Relaxed structures: Mg2Zn2S3Se

In Mg2Zn2S3Se, every Mg atom was replaced by Be, Ca or Cd. Each began in the structure of Mg2Zn2S3Se, and the atoms and the lattice relaxed within its symmetry.

Mg2Zn2S3Se (Pm), relaxed in AM05 (VASP):
{"group": "Pm", "cell": {"a": 6.437, "b": 3.958, "c": 6.868, "beta": 90.14}, "sites": [["Mg", "1a", 0.4976, 0, 0.6633], ["Mg", "1b", 0.9948, 0.5, 0.8271], ["S", "1a", 0.1167, 0, 0.6574], ["S", "1a", 0.6315, 0, 0.325], ["S", "1b", 0.6154, 0.5, 0.8417], ["Se", "1b", 0.1334, 0.5, 0.177], ["Zn", "1a", 0.9949, 0, 0.3392], ["Zn", "1b", 0.5158, 0.5, 0.1693]]}

Be2Zn2S3Se (Pm), relaxed in PBEsol (our DFT code):
{"group": "Pm", "cell": {"a": 5.956, "b": 3.626, "c": 6.398, "beta": 90.27}, "sites": [["Be", "1a", 0.499, 0, 0.3285], ["Be", "1b", 0.9958, 0.5, 0.1839], ["S", "1a", 0.137, 0, 0.3127], ["S", "1a", 0.6102, 0, 0.6395], ["S", "1b", 0.6359, 0.5, 0.1898], ["Se", "1b", 0.113, 0.5, 0.8585], ["Zn", "1a", 0.9943, 0, 0.6452], ["Zn", "1b", 0.5148, 0.5, 0.8419]]}

Be2Zn2S3Se (Pm), relaxed in AM05 (VASP):
{"group": "Pm", "cell": {"a": 5.972, "b": 3.639, "c": 6.415, "beta": 90.26}, "sites": [["Be", "1a", 0.4993, 0, 0.3287], ["Be", "1b", 0.9958, 0.5, 0.1838], ["S", "1a", 0.1367, 0, 0.313], ["S", "1a", 0.6104, 0, 0.6398], ["S", "1b", 0.6358, 0.5, 0.1896], ["Se", "1b", 0.113, 0.5, 0.8582], ["Zn", "1a", 0.9944, 0, 0.6455], ["Zn", "1b", 0.5146, 0.5, 0.8415]]}

Ca2Zn2S3Se (Pm), relaxed in PBEsol (our DFT code):
{"group": "Pm", "cell": {"a": 5.835, "b": 4.228, "c": 7.744, "beta": 90.96}, "sites": [["Ca", "1a", 0.5562, 0, 0.6399], ["Ca", "1b", 0.0602, 0.5, 0.8531], ["S", "1a", 0.0642, 0, 0.6414], ["S", "1a", 0.6106, 0, 0.2892], ["S", "1b", 0.5684, 0.5, 0.8586], ["Se", "1b", 0.1149, 0.5, 0.2136], ["Zn", "1a", 0.9997, 0, 0.3442], ["Zn", "1b", 0.5257, 0.5, 0.16]]}

Ca2Zn2S3Se (Pm), relaxed in AM05 (VASP):
{"group": "Pm", "cell": {"a": 5.879, "b": 4.252, "c": 7.746, "beta": 90.94}, "sites": [["Ca", "1a", 0.5557, 0, 0.6405], ["Ca", "1b", 0.0594, 0.5, 0.8525], ["S", "1a", 0.0643, 0, 0.6418], ["S", "1a", 0.6125, 0, 0.2886], ["S", "1b", 0.5685, 0.5, 0.8582], ["Se", "1b", 0.1164, 0.5, 0.2143], ["Zn", "1a", 0.9988, 0, 0.3439], ["Zn", "1b", 0.5242, 0.5, 0.1601]]}

Cd2Zn2S3Se (Pm), relaxed in r2SCAN (our DFT code):
{"group": "Pm", "cell": {"a": 6.567, "b": 4.015, "c": 7.02, "beta": 90.29}, "sites": [["Cd", "1a", 0.4976, 0, 0.6567], ["Cd", "1b", 0.9966, 0.5, 0.8357], ["S", "1a", 0.1114, 0, 0.6479], ["S", "1a", 0.6362, 0, 0.3164], ["S", "1b", 0.611, 0.5, 0.8507], ["Se", "1b", 0.1384, 0.5, 0.186], ["Zn", "1a", 0.9937, 0, 0.3362], ["Zn", "1b", 0.5151, 0.5, 0.1704]]}

Cd2Zn2S3Se (Pm), relaxed in PBEsol (our DFT code):
{"group": "Pm", "cell": {"a": 6.523, "b": 3.985, "c": 6.958, "beta": 90.25}, "sites": [["Cd", "1a", 0.4975, 0, 0.6573], ["Cd", "1b", 0.9964, 0.5, 0.835], ["S", "1a", 0.1123, 0, 0.6483], ["S", "1a", 0.6355, 0, 0.317], ["S", "1b", 0.6117, 0.5, 0.8501], ["Se", "1b", 0.1382, 0.5, 0.1855], ["Zn", "1a", 0.9931, 0, 0.3361], ["Zn", "1b", 0.5152, 0.5, 0.1708]]}

Cd2Zn2S3Se (Pm), relaxed in AM05 (VASP):
{"group": "Pm", "cell": {"a": 6.55, "b": 4.005, "c": 6.989, "beta": 90.24}, "sites": [["Cd", "1a", 0.4976, 0, 0.6578], ["Cd", "1b", 0.9967, 0.5, 0.8348], ["S", "1a", 0.1121, 0, 0.648], ["S", "1a", 0.6355, 0, 0.3171], ["S", "1b", 0.6118, 0.5, 0.8502], ["Se", "1b", 0.1379, 0.5, 0.1854], ["Zn", "1a", 0.9932, 0, 0.3361], ["Zn", "1b", 0.5151, 0.5, 0.1706]]}

Cd2Zn2S3Se (Pm), held on the lattice of Mg2Zn2S3Se, relaxed in r2SCAN (our DFT code):
{"group": "Pm", "cell": {"a": 6.451, "b": 3.96, "c": 6.867, "beta": 90.13}, "sites": [["Cd", "1a", 0.4975, 0, 0.6543], ["Cd", "1b", 0.9965, 0.5, 0.8384], ["S", "1a", 0.1107, 0, 0.6498], ["S", "1a", 0.6366, 0, 0.313], ["S", "1b", 0.61, 0.5, 0.8485], ["Se", "1b", 0.1399, 0.5, 0.1892], ["Zn", "1a", 0.9932, 0, 0.3364], ["Zn", "1b", 0.5156, 0.5, 0.1703]]}

Cd2Zn2S3Se (Pm), held on the lattice of Mg2Zn2S3Se, relaxed in PBEsol (our DFT code):
{"group": "Pm", "cell": {"a": 6.419, "b": 3.943, "c": 6.848, "beta": 90.14}, "sites": [["Cd", "1a", 0.498, 0, 0.6555], ["Cd", "1b", 0.9969, 0.5, 0.8369], ["S", "1a", 0.1116, 0, 0.6494], ["S", "1a", 0.6354, 0, 0.3145], ["S", "1b", 0.6107, 0.5, 0.8487], ["Se", "1b", 0.139, 0.5, 0.1879], ["Zn", "1a", 0.9927, 0, 0.3363], ["Zn", "1b", 0.5157, 0.5, 0.1707]]}

Cd2Zn2S3Se (Pm), held on the lattice of Mg2Zn2S3Se, relaxed in AM05 (VASP):
{"group": "Pm", "cell": {"a": 6.437, "b": 3.958, "c": 6.868, "beta": 90.14}, "sites": [["Cd", "1a", 0.498, 0, 0.656], ["Cd", "1b", 0.997, 0.5, 0.8367], ["S", "1a", 0.1114, 0, 0.6491], ["S", "1a", 0.6355, 0, 0.3146], ["S", "1b", 0.6106, 0.5, 0.849], ["Se", "1b", 0.1388, 0.5, 0.1877], ["Zn", "1a", 0.993, 0, 0.3361], ["Zn", "1b", 0.5157, 0.5, 0.1708]]}
